Relaxed structures: La10Ge3As3

In La10Ge3As3, one Ge atom in 6 was replaced by Si, Ga or Pb. All runs used one cell of 32 atoms, in which the atoms and the lattice relaxed.

La10Ge3As3 (P-62m), relaxed in r2SCAN:
{"group": "P-62m", "cell": {"a": 9.09, "c": 6.64}, "sites": [["As", "3g", 0, 0.381, 0.5], ["Ge", "3f", 0, 0.6166, 0], ["La", "3f", 0, 0.2555, 0], ["La", "3g", 0, 0.7491, 0.5], ["La", "4h", "1/3", "2/3", 0.2592]]}

La10Ge3As3 (P-62m), relaxed in PBEsol:
{"group": "P-62m", "cell": {"a": 8.995, "c": 6.446}, "sites": [["As", "3g", 0, 0.3799, 0.5], ["Ge", "3f", 0, 0.6179, 0], ["La", "3f", 0, 0.2612, 0], ["La", "3g", 0, 0.7452, 0.5], ["La", "4h", "1/3", "2/3", 0.2608]]}

La10Ge3As3 (P-62m), relaxed in r2SCAN+rVV10+SOC:
{"group": "P-62m", "cell": {"a": 9.061, "c": 6.584}, "sites": [["As", "3g", 0, 0.619, 0.5], ["Ge", "3f", 0, 0.3838, 0], ["La", "3f", 0, 0.7446, 0], ["La", "3g", 0, 0.2513, 0.5], ["La", "4h", "1/3", "2/3", 0.2587]]}

Si substituting for Ge in La10Ge3As3 (P-62m), 1 in 6, relaxed in r2SCAN:
{"group": "Amm2", "cell": {"a": 13.276, "b": 15.731, "c": 9.089}, "sites": [["As", "4c", 0.2502, 0, 0.3808], ["As", "8f", 0.25, 0.1906, 0.8095], ["Ge", "2b", 0.5, 0, 0.6159], ["Ge", "4d", 0, 0.1919, 0.1917], ["Ge", "4e", 0.5, 0.1918, 0.1918], ["La", "2a", 0, 0, 0.2566], ["La", "2b", 0.5, 0, 0.2548], ["La", "4c", 0.2492, 0, 0.7493], ["La", "4d", 0, 0.1271, 0.8723], ["La", "4e", 0.5, 0.1275, 0.8721], ["La", "8f", 0.1289, 0.1656, 0.5004], ["La", "8f", 0.2496, 0.1255, 0.1252], ["La", "8f", 0.3704, 0.167, 0.4999], ["Si", "2a", 0, 0, 0.6166]]}

Si substituting for Ge in La10Ge3As3 (P-62m), 1 in 6, relaxed in PBEsol:
{"group": "Amm2", "cell": {"a": 12.885, "b": 15.568, "c": 8.997}, "sites": [["As", "4c", 0.2505, 0, 0.3795], ["As", "8f", 0.25, 0.1901, 0.81], ["Ge", "2b", 0.5, 0, 0.6171], ["Ge", "4d", 0, 0.191, 0.1909], ["Ge", "4e", 0.5, 0.1912, 0.1911], ["La", "2a", 0, 0, 0.2635], ["La", "2b", 0.5, 0, 0.2603], ["La", "4c", 0.2485, 0, 0.7447], ["La", "4d", 0, 0.1301, 0.8693], ["La", "4e", 0.5, 0.1301, 0.8695], ["La", "8f", 0.1295, 0.1655, 0.5004], ["La", "8f", 0.2494, 0.1276, 0.1273], ["La", "8f", 0.3698, 0.167, 0.4999], ["Si", "2a", 0, 0, 0.6186]]}

Ga substituting for Ge in La10Ge3As3 (P-62m), 1 in 6, relaxed in r2SCAN:
{"group": "Amm2", "cell": {"a": 13.367, "b": 15.723, "c": 9.08}, "sites": [["As", "4c", 0.25, 0, 0.3819], ["As", "8f", 0.2513, 0.1907, 0.8095], ["Ga", "2a", 0, 0, 0.6123], ["Ge", "2b", 0.5, 0, 0.6144], ["Ge", "4d", 0, 0.1929, 0.1925], ["Ge", "4e", 0.5, 0.1919, 0.1912], ["La", "2a", 0, 0, 0.2515], ["La", "2b", 0.5, 0, 0.2541], ["La", "4c", 0.2527, 0, 0.7521], ["La", "4d", 0, 0.1275, 0.8726], ["La", "4e", 0.5, 0.1279, 0.8716], ["La", "8f", 0.1313, 0.1649, 0.5017], ["La", "8f", 0.2506, 0.1252, 0.1254], ["La", "8f", 0.3697, 0.1669, 0.4993]]}

Ga substituting for Ge in La10Ge3As3 (P-62m), 1 in 6, relaxed in PBEsol:
{"group": "Amm2", "cell": {"a": 12.948, "b": 15.567, "c": 8.981}, "sites": [["As", "4c", 0.2495, 0, 0.3808], ["As", "8f", 0.2507, 0.1899, 0.8103], ["Ga", "2a", 0, 0, 0.6136], ["Ge", "2b", 0.5, 0, 0.6158], ["Ge", "4d", 0, 0.192, 0.1918], ["Ge", "4e", 0.5, 0.1908, 0.1902], ["La", "2a", 0, 0, 0.2581], ["La", "2b", 0.5, 0, 0.2607], ["La", "4c", 0.2534, 0, 0.7473], ["La", "4d", 0, 0.1307, 0.8702], ["La", "4e", 0.5, 0.1312, 0.8681], ["La", "8f", 0.1332, 0.1659, 0.5015], ["La", "8f", 0.2507, 0.1272, 0.1277], ["La", "8f", 0.3684, 0.167, 0.4993]]}

Pb substituting for Ge in La10Ge3As3 (P-62m), 1 in 6, relaxed in r2SCAN:
{"group": "Amm2", "cell": {"a": 13.329, "b": 15.846, "c": 9.116}, "sites": [["As", "4c", 0.2492, 0, 0.3814], ["As", "8f", 0.2518, 0.19, 0.8098], ["Ge", "2b", 0.5, 0, 0.6181], ["Ge", "4d", 0, 0.1923, 0.1942], ["Ge", "4e", 0.5, 0.1912, 0.1911], ["La", "2a", 0, 0, 0.242], ["La", "2b", 0.5, 0, 0.2557], ["La", "4c", 0.2533, 0, 0.7507], ["La", "4d", 0, 0.132, 0.8767], ["La", "4e", 0.5, 0.1287, 0.8721], ["La", "8f", 0.1327, 0.1715, 0.4984], ["La", "8f", 0.253, 0.1252, 0.1264], ["La", "8f", 0.3711, 0.1651, 0.5006], ["Pb", "2a", 0, 0, 0.6109]]}

Pb substituting for Ge in La10Ge3As3 (P-62m), 1 in 6, relaxed in PBEsol:
{"group": "Amm2", "cell": {"a": 12.946, "b": 15.683, "c": 9.011}, "sites": [["As", "4c", 0.2473, 0, 0.3807], ["As", "8f", 0.252, 0.1893, 0.8105], ["Ge", "2b", 0.5, 0, 0.6193], ["Ge", "4d", 0, 0.1915, 0.1942], ["Ge", "4e", 0.5, 0.1905, 0.1901], ["La", "2a", 0, 0, 0.2449], ["La", "2b", 0.5, 0, 0.2616], ["La", "4c", 0.2548, 0, 0.7474], ["La", "4d", 0, 0.1352, 0.8737], ["La", "4e", 0.5, 0.1319, 0.8688], ["La", "8f", 0.1337, 0.1718, 0.4989], ["La", "8f", 0.2531, 0.1273, 0.1286], ["La", "8f", 0.3701, 0.1648, 0.5002], ["Pb", "2a", 0, 0, 0.6118]]}

Pb substituting for Ge in La10Ge3As3 (P-62m), 1 in 6, relaxed in r2SCAN+rVV10+SOC:
{"group": "Amm2", "cell": {"a": 13.214, "b": 15.789, "c": 9.084}, "sites": [["As", "4c", 0.2488, 0, 0.3813], ["As", "8f", 0.2518, 0.1899, 0.8099], ["Ge", "2b", 0.5, 0, 0.6179], ["Ge", "4d", 0, 0.1924, 0.1942], ["Ge", "4e", 0.5, 0.1914, 0.1912], ["La", "2a", 0, 0, 0.2426], ["La", "2b", 0.5, 0, 0.256], ["La", "4c", 0.2534, 0, 0.7502], ["La", "4d", 0, 0.1319, 0.8763], ["La", "4e", 0.5, 0.1288, 0.8721], ["La", "8f", 0.1326, 0.1714, 0.4985], ["La", "8f", 0.2528, 0.1255, 0.1266], ["La", "8f", 0.3711, 0.165, 0.5005], ["Pb", "2a", 0, 0, 0.6106]]}
